Relaxed structures: CdZnSeTe

In CdZnSeTe at 8 GPa, every Cd atom was replaced by Mg, Hg or Pb. Each began in the structure of CdZnSeTe, and the atoms and the lattice relaxed at 8 GPa within its symmetry.

CdZnSeTe (I212121), at 8 GPa, relaxed in vdW-DF3-opt2 (Quantum ESPRESSO):
{"group": "I2_12_12_1", "cell": {"a": 5.924, "b": 5.949, "c": 11.49}, "sites": [["Cd", "4c", 0, 0.25, 0.6153], ["Se", "4b", 0.25, 0.4722, 0], ["Te", "4a", 0.2235, 0, 0.25], ["Zn", "4c", 0, 0.25, 0.1142]]}

CdZnSeTe (I212121), at 8 GPa, relaxed in r2SCAN+SOC (our DFT code):
{"group": "I2_12_12_1", "cell": {"a": 5.922, "b": 5.947, "c": 11.497}, "sites": [["Cd", "4c", 0, 0.25, 0.6148], ["Se", "4b", 0.25, 0.4715, 0], ["Te", "4a", 0.2245, 0, 0.25], ["Zn", "4c", 0, 0.25, 0.1149]]}

CdZnSeTe (I212121), at 8 GPa, relaxed in PBE0-1/3 (our DFT code):
{"group": "I2_12_12_1", "cell": {"a": 5.917, "b": 5.932, "c": 11.564}, "sites": [["Cd", "4c", 0, 0.25, 0.6157], ["Se", "4b", 0.25, 0.4743, 0], ["Te", "4a", 0.2251, 0, 0.25], ["Zn", "4c", 0, 0.25, 0.1144]]}

CdZnSeTe (I212121), at 8 GPa, relaxed in LDA (CP2K):
{"group": "I2_12_12_1", "cell": {"a": 5.842, "b": 5.866, "c": 11.407}, "sites": [["Cd", "4c", 0, 0.25, 0.6151], ["Se", "4b", 0.25, 0.4722, 0], ["Te", "4a", 0.2237, 0, 0.25], ["Zn", "4c", 0, 0.25, 0.1146]]}

MgZnSeTe (I212121), at 8 GPa, relaxed in HSE06 (our DFT code):
{"group": "I2_12_12_1", "cell": {"a": 5.856, "b": 5.863, "c": 11.435}, "sites": [["Mg", "4c", 0, 0.25, 0.1409], ["Se", "4a", 0.2309, 0.5, 0.75], ["Te", "4b", 0.25, 0.0078, 0.5], ["Zn", "4c", 0, 0.25, 0.632]]}

MgZnSeTe (I212121), at 8 GPa, relaxed in PBEsol (our DFT code):
{"group": "I2_12_12_1", "cell": {"a": 5.843, "b": 5.851, "c": 11.22}, "sites": [["Mg", "4c", 0, 0.25, 0.6066], ["Se", "4b", 0.25, 0.4756, 0], ["Te", "4a", 0.2422, 0, 0.25], ["Zn", "4c", 0, 0.25, 0.1192]]}

MgZnSeTe (I212121), at 8 GPa, relaxed in r2SCAN (our DFT code):
{"group": "I2_12_12_1", "cell": {"a": 5.849, "b": 5.859, "c": 11.389}, "sites": [["Mg", "4c", 0, 0.25, 0.1415], ["Se", "4a", 0.2291, 0.5, 0.75], ["Te", "4b", 0.25, 0.0086, 0.5], ["Zn", "4c", 0, 0.25, 0.6318]]}

MgZnSeTe (I212121), at 8 GPa, relaxed in LDA (CP2K):
{"group": "I2_12_12_1", "cell": {"a": 5.793, "b": 5.817, "c": 11.284}, "sites": [["Mg", "4c", 0, 0.25, 0.1405], ["Se", "4a", 0.227, 0.5, 0.75], ["Te", "4b", 0.25, 0.0118, 0.5], ["Zn", "4c", 0, 0.25, 0.6323]]}

HgZnSeTe (I212121), at 8 GPa, relaxed in HSE06 (our DFT code):
{"group": "I2_12_12_1", "cell": {"a": 5.934, "b": 5.947, "c": 11.615}, "sites": [["Hg", "4c", 0, 0.25, 0.6237], ["Se", "4b", 0.25, 0.4785, 0], ["Te", "4a", 0.2146, 0, 0.25], ["Zn", "4c", 0, 0.25, 0.1095]]}

HgZnSeTe (I212121), at 8 GPa, relaxed in PBEsol (our DFT code):
{"group": "I2_12_12_1", "cell": {"a": 5.894, "b": 5.901, "c": 11.473}, "sites": [["Hg", "4c", 0, 0.25, 0.625], ["Se", "4b", 0.25, 0.4785, 0], ["Te", "4a", 0.2103, 0, 0.25], ["Zn", "4c", 0, 0.25, 0.1081]]}

HgZnSeTe (I212121), at 8 GPa, relaxed in r2SCAN (our DFT code):
{"group": "I2_12_12_1", "cell": {"a": 5.947, "b": 5.959, "c": 11.507}, "sites": [["Hg", "4c", 0, 0.25, 0.6244], ["Se", "4b", 0.25, 0.476, 0], ["Te", "4a", 0.2118, 0, 0.25], ["Zn", "4c", 0, 0.25, 0.1089]]}

HgZnSeTe (I212121), at 8 GPa, relaxed in vdW-DF3-opt2 (Quantum ESPRESSO):
{"group": "I2_12_12_1", "cell": {"a": 5.963, "b": 5.978, "c": 11.465}, "sites": [["Hg", "4c", 0, 0.25, 0.1221], ["Se", "4a", 0.2298, 0.5, 0.75], ["Te", "4b", 0.25, 0.0448, 0.5], ["Zn", "4c", 0, 0.25, 0.6448]]}

HgZnSeTe (I212121), at 8 GPa, relaxed in r2SCAN+SOC (our DFT code):
{"group": "I2_12_12_1", "cell": {"a": 5.929, "b": 5.943, "c": 11.526}, "sites": [["Hg", "4c", 0, 0.25, 0.624], ["Se", "4b", 0.25, 0.4769, 0], ["Te", "4a", 0.2132, 0, 0.25], ["Zn", "4c", 0, 0.25, 0.1092]]}

HgZnSeTe (I212121), at 8 GPa, relaxed in PBE0-1/3 (our DFT code):
{"group": "I2_12_12_1", "cell": {"a": 5.92, "b": 5.933, "c": 11.603}, "sites": [["Hg", "4c", 0, 0.25, 0.6229], ["Se", "4b", 0.25, 0.4782, 0], ["Te", "4a", 0.216, 0, 0.25], ["Zn", "4c", 0, 0.25, 0.11]]}

HgZnSeTe (I212121), at 8 GPa, relaxed in LDA (CP2K):
{"group": "I2_12_12_1", "cell": {"a": 5.863, "b": 5.876, "c": 11.442}, "sites": [["Hg", "4c", 0, 0.25, 0.6207], ["Se", "4b", 0.25, 0.4745, 0], ["Te", "4a", 0.2142, 0, 0.25], ["Zn", "4c", 0, 0.25, 0.1108]]}
